Computed properties of Ti2V3C4 (C2/m)

The starting structure is a calculated one from the Alexandria database (agm005687903).

How was it computed?
Structure relaxed by r2SCAN in our DFT code. Also run on that structure: the hybrid HSE06 (our DFT code). Relaxed separately: PBEsol (our DFT code) and the machine-learned potential PET-OMAD-S.

Computing times, on virtual CPUs of a shared AMD EPYC server
Method | k-points | One run
r2SCAN (our DFT code) | 11×11×11 | 2.7 min on 2 CPUs
r2SCAN (VASP) | 11×11×11 | not given
PBEsol (our DFT code) | 11×11×11 | 2.6 min on 1 CPU
r2SCAN (our DFT code, second run) | 11×11×11 | 2 min on 2 CPUs
HSE06 (our DFT code) | 10×10×10 | 2.3 min on 12 CPUs
HISS (our DFT code) | 10×10×10 | 2.5 min on 12 CPUs
PET-OMAD-S | n/a | under 1 s on 1 CPU
One run is the wall time to compute the 9-atom cell from scratch, at fixed geometry with those k-points, plus any analysis of its bands, orbitals and charges, which differs between methods.

The formation energy's elemental references include diamond-cubic C. HSE06 tends to make a metal's bands too wide and its moments too large, so a GGA is often nearer to measurement. The density of states is a broadened average over interpolated bands, and can be 20% or more from the value at the Fermi level itself.

Where are the atoms?
The crystal is monoclinic (C2/m). Its primitive cell in extended XYZ format, in Å:
9
Lattice="0 -2.9595 0 -4.8976 1.4797 0.0043 -1.3967 1.4797 -6.3707" pbc="T T T"
C -5.361 0 -4.47
C -0.934 0 -1.896
C -2.751 0 -5.741
C -3.543 0 -0.625
Ti -4.54 0 -2.486
Ti -1.754 0 -3.88
V 0 0 0
V -2.189 -1.48 -1.154
V -4.105 1.48 -5.212

What does the calculation predict?
Formation energy (eV/atom): r2SCAN gives −0.800, PBEsol gives −0.734, PET-OMAD-S gives −0.733
Volume per atom (Å³): r2SCAN gives 10.26, PBEsol gives 10.04, PET-OMAD-S gives 10.06
Bulk modulus (GPa): PBEsol gives 241, PET-OMAD-S gives 226
Density of states at E_F (states/eV per atom): r2SCAN gives 0.42, HSE06 gives 0.31, PBEsol gives 0.42
Shear modulus (GPa): PBEsol gives 162, PET-OMAD-S gives 139
Debye temperature from elasticity (K): PBEsol gives 832, PET-OMAD-S gives 772
Highest phonon at Γ (cm⁻¹): PBEsol gives 749, PET-OMAD-S gives 736

It has no band gap in r2SCAN, and the states at the Fermi level are mainly V d and Ti d. It has none in HSE06 or HISS either.

What is known of its stability?
At 0 K, PBEsol finds no imaginary vibration at the zone centre.